Relaxed structures: Ge3SiO8

Biaxial strain was applied to Ge3SiO8 in the (001) plane. Positive strain is tensile. Indices refer to the conventional cell of the ordered crystal (Cmmm). On the tetragonal axes of the simpler crystal in which Si and Ge aren't told apart, (001) is of the type {001}. The atoms and the rest of the lattice relaxed, so that the only stress is the imposed one.

Ge3SiO8 (Cmmm), +0.5% biaxial strain in the (001) plane, relaxed in r2SCAN (VASP):
{"group": "Cmmm", "cell": {"a": 6.181, "b": 6.2, "c": 5.64}, "sites": [["Ge", "2d", 0, 0, 0.5], ["Ge", "4l", 0, 0.5, 0.2459], ["O", "4g", 0.2027, 0.5, 0], ["O", "4h", 0.1937, 0.5, 0.5], ["O", "8n", 0, 0.1894, 0.2383], ["Si", "2a", 0, 0, 0]]}

Ge3SiO8 (Cmmm), +0.5% biaxial strain in the (001) plane, relaxed in PBE (GPAW):
{"group": "Cmmm", "cell": {"a": 6.279, "b": 6.3, "c": 5.707}, "sites": [["Ge", "2d", 0, 0, 0.5], ["Ge", "4l", 0, 0.5, 0.2459], ["O", "4g", 0.2017, 0.5, 0], ["O", "4h", 0.1929, 0.5, 0.5], ["O", "8n", 0, 0.1884, 0.2381], ["Si", "2a", 0, 0, 0]]}

Ge3SiO8 (Cmmm), +1% biaxial strain in the (001) plane, relaxed in r2SCAN (VASP):
{"group": "Cmmm", "cell": {"a": 6.211, "b": 6.231, "c": 5.625}, "sites": [["Ge", "2d", 0, 0, 0.5], ["Ge", "4l", 0, 0.5, 0.2459], ["O", "4g", 0.2021, 0.5, 0], ["O", "4h", 0.1934, 0.5, 0.5], ["O", "8n", 0, 0.1889, 0.2383], ["Si", "2a", 0, 0, 0]]}

Ge3SiO8 (Cmmm), +1% biaxial strain in the (001) plane, relaxed in PBE (GPAW):
{"group": "Cmmm", "cell": {"a": 6.311, "b": 6.332, "c": 5.691}, "sites": [["Ge", "2d", 0, 0, 0.5], ["Ge", "4l", 0, 0.5, 0.246], ["O", "4g", 0.2011, 0.5, 0], ["O", "4h", 0.1926, 0.5, 0.5], ["O", "8n", 0, 0.1879, 0.238], ["Si", "2a", 0, 0, 0]]}

Ge3SiO8 (Cmmm), +1.5% biaxial strain in the (001) plane, relaxed in r2SCAN (VASP):
{"group": "Cmmm", "cell": {"a": 6.242, "b": 6.262, "c": 5.61}, "sites": [["Ge", "2d", 0, 0, 0.5], ["Ge", "4l", 0, 0.5, 0.246], ["O", "4g", 0.2015, 0.5, 0], ["O", "4h", 0.193, 0.5, 0.5], ["O", "8n", 0, 0.1884, 0.2382], ["Si", "2a", 0, 0, 0]]}

Ge3SiO8 (Cmmm), +1.5% biaxial strain in the (001) plane, relaxed in PBE (GPAW):
{"group": "Cmmm", "cell": {"a": 6.342, "b": 6.363, "c": 5.676}, "sites": [["Ge", "2d", 0, 0, 0.5], ["Ge", "4l", 0, 0.5, 0.246], ["O", "4g", 0.2004, 0.5, 0], ["O", "4h", 0.1922, 0.5, 0.5], ["O", "8n", 0, 0.1873, 0.238], ["Si", "2a", 0, 0, 0]]}

Ge3SiO8 (Cmmm), +1.5% biaxial strain in the (001) plane, other dimensions held, relaxed in r2SCAN (VASP):
{"group": "Cmmm", "cell": {"a": 6.242, "b": 6.262, "c": 5.656}, "sites": [["Ge", "2d", 0, 0, 0.5], ["Ge", "4l", 0, 0.5, 0.246], ["O", "4g", 0.2014, 0.5, 0], ["O", "4h", 0.1929, 0.5, 0.5], ["O", "8n", 0, 0.1883, 0.2382], ["Si", "2a", 0, 0, 0]]}

Ge3SiO8 (Cmmm), +1.5% biaxial strain in the (001) plane, other dimensions held, relaxed in PBE (GPAW):
{"group": "Cmmm", "cell": {"a": 6.342, "b": 6.363, "c": 5.723}, "sites": [["Ge", "2d", 0, 0, 0.5], ["Ge", "4l", 0, 0.5, 0.2459], ["O", "4g", 0.2003, 0.5, 0], ["O", "4h", 0.192, 0.5, 0.5], ["O", "8n", 0, 0.1872, 0.238], ["Si", "2a", 0, 0, 0]]}
